Relaxed structures: Pb2Cd2SnSe5

Films of Pb2Cd2SnSe5 with (11-20) faces were cut to different thicknesses. Each has the bulk's composition, and bare surfaces. Indices refer to the conventional cell of the ordered crystal (R-3m). The in-plane lattice was held at the bulk's, and all atoms relaxed.

Pb2Cd2SnSe5 (R-3m), relaxed in r2SCAN:
{"group": "R-3m", "cell": {"a": 4.215, "c": 51.396}, "sites": [["Cd", "6c", 0, 0, 0.3978], ["Pb", "6c", 0, 0, 0.2025], ["Se", "3b", 0, 0, 0.5], ["Se", "6c", 0, 0, 0.0942], ["Se", "6c", 0, 0, 0.299], ["Sn", "3a", 0, 0, 0]]}

The (11-20) surface of Pb2Cd2SnSe5 (R-3m), 4.2 Å film, relaxed in r2SCAN:
20
Lattice="17.3049 0.0162 0 -1.0336 7.2276 0 0 0 15.0885" pbc="T T F"
Se 1.497 1.14 6.526
Pb 6.532 2.182 6.506
Se 11.818 2.385 6.475
Se 4.454 4.859 6.475
Pb 9.74 5.062 6.506
Se 14.775 6.104 6.526
Sn -0.517 3.614 6.617
Se 8.653 0.008 6.788
Cd 13.787 0.639 7.39
Cd 2.485 6.605 7.39
Cd 3.002 2.992 7.699
Cd 13.27 4.252 7.699
Se 8.136 3.622 8.3
Sn 0 0 8.472
Se 4.971 1.245 8.613
Pb 10.256 1.448 8.583
Se 15.292 2.49 8.563
Se 0.98 4.754 8.563
Pb 6.015 5.796 8.583
Se 11.301 5.999 8.613

The (11-20) surface of Pb2Cd2SnSe5 (R-3m), 4.2 Å film, relaxed in PBEsol:
20
Lattice="17.0332 0 0 -1.0241 7.1611 0 0 0 15.0885" pbc="T T F"
Se 1.463 1.14 6.493
Pb 6.423 2.211 6.549
Se 11.636 2.363 6.451
Se 4.373 4.798 6.451
Pb 9.586 4.95 6.549
Se 14.546 6.021 6.493
Sn -0.512 3.581 6.628
Se 8.517 0 6.691
Cd 13.58 0.618 7.397
Cd 2.429 6.543 7.397
Cd 2.942 2.963 7.692
Cd 13.068 4.199 7.692
Se 8.005 3.581 8.397
Sn 0 0 8.461
Pb 10.098 1.369 8.539
Pb 5.911 5.792 8.539
Se 4.885 1.218 8.638
Se 15.058 2.441 8.595
Se 0.951 4.721 8.595
Se 11.124 5.943 8.638

The (11-20) surface of Pb2Cd2SnSe5 (R-3m), 6.3 Å film, relaxed in r2SCAN:
30
Lattice="17.3049 0.0162 0 -1.0336 7.2276 0 0 0 17.1768" pbc="T T F"
Se 8.653 0.008 6.332
Pb 6.839 2.057 6.45
Pb 9.432 5.187 6.45
Se 12.342 2.528 6.515
Sn -0.517 3.614 6.53
Se 3.93 4.716 6.515
Se 1.735 1.392 6.61
Se 14.536 5.852 6.61
Cd 13.896 0.546 6.79
Cd 2.376 6.698 6.79
Sn 0 0 8.588
Se 5.205 1.148 8.588
Pb 10.568 1.464 8.588
Se 15.558 2.317 8.588
Cd 2.938 3.044 8.588
Se 8.136 3.622 8.588
Cd 13.334 4.2 8.588
Se 0.714 4.927 8.588
Pb 5.704 5.78 8.588
Se 11.067 6.096 8.588
Cd 13.896 0.546 10.387
Cd 2.376 6.698 10.387
Se 1.735 1.392 10.567
Sn -0.517 3.614 10.647
Se 14.536 5.852 10.567
Pb 6.839 2.057 10.727
Se 12.342 2.528 10.662
Se 3.93 4.716 10.662
Pb 9.432 5.187 10.727
Se 8.653 0.008 10.845

The (11-20) surface of Pb2Cd2SnSe5 (R-3m), 6.3 Å film, relaxed in PBEsol:
30
Lattice="17.0332 0 0 -1.0241 7.1611 0 0 0 17.1768" pbc="T T F"
Se 8.517 0 6.403
Pb 6.711 2.076 6.434
Pb 9.298 5.085 6.434
Se 12.135 2.557 6.531
Sn -0.512 3.581 6.524
Se 3.875 4.604 6.531
Se 1.665 1.354 6.641
Se 14.344 5.808 6.641
Cd 13.639 0.54 6.849
Cd 2.37 6.621 6.849
Sn 0 0 8.588
Se 5.104 1.129 8.588
Pb 10.344 1.428 8.588
Se 15.317 2.241 8.588
Cd 2.891 3.001 8.588
Se 8.005 3.581 8.588
Cd 13.119 4.16 8.588
Se 0.692 4.92 8.588
Pb 5.665 5.733 8.588
Se 10.905 6.032 8.588
Cd 13.639 0.54 10.328
Cd 2.37 6.621 10.328
Se 1.665 1.354 10.536
Se 14.344 5.808 10.536
Se 12.135 2.557 10.646
Se 3.875 4.604 10.646
Pb 6.711 2.076 10.743
Sn -0.512 3.581 10.653
Pb 9.298 5.085 10.743
Se 8.517 0 10.773

The (11-20) surface of Pb2Cd2SnSe5 (R-3m), 8.4 Å film, relaxed in r2SCAN:
40
Lattice="17.3049 0.0162 0 -1.0336 7.2276 0 0 0 19.2652" pbc="T T F"
Se 11.911 2.404 6.133
Se 4.36 4.841 6.133
Se 1.549 1.183 6.179
Se 14.723 6.061 6.179
Se 8.653 0.008 6.278
Pb 6.607 2.17 6.278
Pb 9.664 5.074 6.278
Sn -0.517 3.614 6.397
Cd 13.824 0.645 6.956
Cd 2.448 6.599 6.956
Cd 2.994 3.003 7.434
Cd 13.277 4.241 7.434
Sn 0 0 8.159
Pb 10.3 1.366 8.225
Se 8.136 3.622 8.155
Pb 5.972 5.878 8.225
Se 4.958 1.176 8.319
Se 15.288 2.429 8.316
Se 0.983 4.815 8.316
Se 11.314 6.068 8.319
Se 1.5 1.201 10.95
Se 11.831 2.454 10.946
Se 4.441 4.79 10.946
Se 14.772 6.043 10.95
Pb 6.489 2.264 11.04
Pb 9.783 4.98 11.04
Se 8.653 0.008 11.11
Sn -0.517 3.614 11.106
Cd 13.794 0.627 11.831
Cd 2.478 6.617 11.831
Cd 2.965 2.985 12.309
Cd 13.307 4.259 12.309
Sn 0 0 12.868
Pb 10.181 1.46 12.987
Se 8.136 3.622 12.988
Pb 6.09 5.784 12.987
Se 4.877 1.227 13.133
Se 15.24 2.447 13.086
Se 1.032 4.797 13.086
Se 11.394 6.017 13.133

The (11-20) surface of Pb2Cd2SnSe5 (R-3m), 8.4 Å film, relaxed in PBEsol:
40
Lattice="17.0332 0 0 -1.0241 7.1611 0 0 0 19.2652" pbc="T T F"
Se 11.744 2.389 6.192
Se 4.266 4.772 6.192
Se 8.517 0 6.277
Se 1.508 1.2 6.253
Se 14.501 5.961 6.253
Pb 6.495 2.167 6.398
Pb 9.515 4.994 6.398
Sn -0.512 3.581 6.553
Cd 13.619 0.618 7.007
Cd 2.39 6.543 7.007
Cd 2.937 2.977 7.549
Cd 13.072 4.185 7.549
Sn 0 0 8.274
Pb 10.134 1.32 8.27
Se 8.005 3.581 8.308
Pb 5.875 5.841 8.27
Se 4.864 1.138 8.424
Se 11.145 6.023 8.424
Se 15.028 2.35 8.468
Se 0.982 4.812 8.468
Se 1.494 1.231 10.798
Se 11.657 2.443 10.842
Se 4.352 4.719 10.842
Se 14.516 5.93 10.798
Se 8.517 0 10.958
Pb 6.387 2.261 10.996
Sn -0.512 3.581 10.991
Pb 9.622 4.901 10.996
Cd 13.584 0.604 11.716
Cd 2.425 6.557 11.716
Cd 2.902 2.963 12.258
Cd 13.107 4.199 12.258
Sn 0 0 12.712
Pb 10.027 1.414 12.867
Pb 5.982 5.748 12.867
Se 15.013 2.381 13.012
Se 8.005 3.581 12.988
Se 0.996 4.781 13.012
Se 4.778 1.191 13.074
Se 11.232 5.97 13.074
